Relaxed structures: Mo4Co3Ir

Hydrostatic pressure was applied to Mo4Co3Ir. The atoms and the lattice relaxed at each pressure.

Mo4Co3Ir (Pmm2), at 2 GPa, relaxed in r2SCAN (VASP):
{"group": "Pmm2", "cell": {"a": 4.291, "b": 5.299, "c": 4.644}, "sites": [["Co", "1b", 0, 0.5, 0.3354], ["Co", "1c", 0.5, 0, 0.6769], ["Co", "1d", 0.5, 0.5, 0.6676], ["Ir", "1a", 0, 0, 0.3317], ["Mo", "2g", 0, 0.2561, 0.8184], ["Mo", "2h", 0.5, 0.2544, 0.1758]]}

Mo4Co3Ir (Pmm2), at 2 GPa, relaxed in PBEsol (VASP):
{"group": "Pmm2", "cell": {"a": 4.266, "b": 5.279, "c": 4.615}, "sites": [["Co", "1b", 0, 0.5, 0.3348], ["Co", "1c", 0.5, 0, 0.6768], ["Co", "1d", 0.5, 0.5, 0.6681], ["Ir", "1a", 0, 0, 0.3317], ["Mo", "2g", 0, 0.2557, 0.8187], ["Mo", "2h", 0.5, 0.2543, 0.1755]]}

Mo4Co3Ir (Pmm2), at 4 GPa, relaxed in r2SCAN (VASP):
{"group": "Pmm2", "cell": {"a": 4.282, "b": 5.288, "c": 4.633}, "sites": [["Co", "1b", 0, 0.5, 0.3354], ["Co", "1c", 0.5, 0, 0.6769], ["Co", "1d", 0.5, 0.5, 0.6674], ["Ir", "1a", 0, 0, 0.3318], ["Mo", "2g", 0, 0.2561, 0.8185], ["Mo", "2h", 0.5, 0.2545, 0.1758]]}

Mo4Co3Ir (Pmm2), at 4 GPa, relaxed in PBEsol (VASP):
{"group": "Pmm2", "cell": {"a": 4.255, "b": 5.268, "c": 4.605}, "sites": [["Co", "1b", 0, 0.5, 0.3349], ["Co", "1c", 0.5, 0, 0.6767], ["Co", "1d", 0.5, 0.5, 0.668], ["Ir", "1a", 0, 0, 0.3318], ["Mo", "2g", 0, 0.2558, 0.8188], ["Mo", "2h", 0.5, 0.2544, 0.1755]]}

Mo4Co3Ir (Pmm2), at 6 GPa, relaxed in r2SCAN (VASP):
{"group": "Pmm2", "cell": {"a": 4.273, "b": 5.277, "c": 4.623}, "sites": [["Co", "1b", 0, 0.5, 0.3354], ["Co", "1c", 0.5, 0, 0.6769], ["Co", "1d", 0.5, 0.5, 0.6673], ["Ir", "1a", 0, 0, 0.3319], ["Mo", "2g", 0, 0.2561, 0.8185], ["Mo", "2h", 0.5, 0.2546, 0.1758]]}

Mo4Co3Ir (Pmm2), at 6 GPa, relaxed in PBEsol (VASP):
{"group": "Pmm2", "cell": {"a": 4.247, "b": 5.257, "c": 4.595}, "sites": [["Co", "1b", 0, 0.5, 0.3349], ["Co", "1c", 0.5, 0, 0.6767], ["Co", "1d", 0.5, 0.5, 0.6678], ["Ir", "1a", 0, 0, 0.3319], ["Mo", "2g", 0, 0.2558, 0.8189], ["Mo", "2h", 0.5, 0.2545, 0.1755]]}
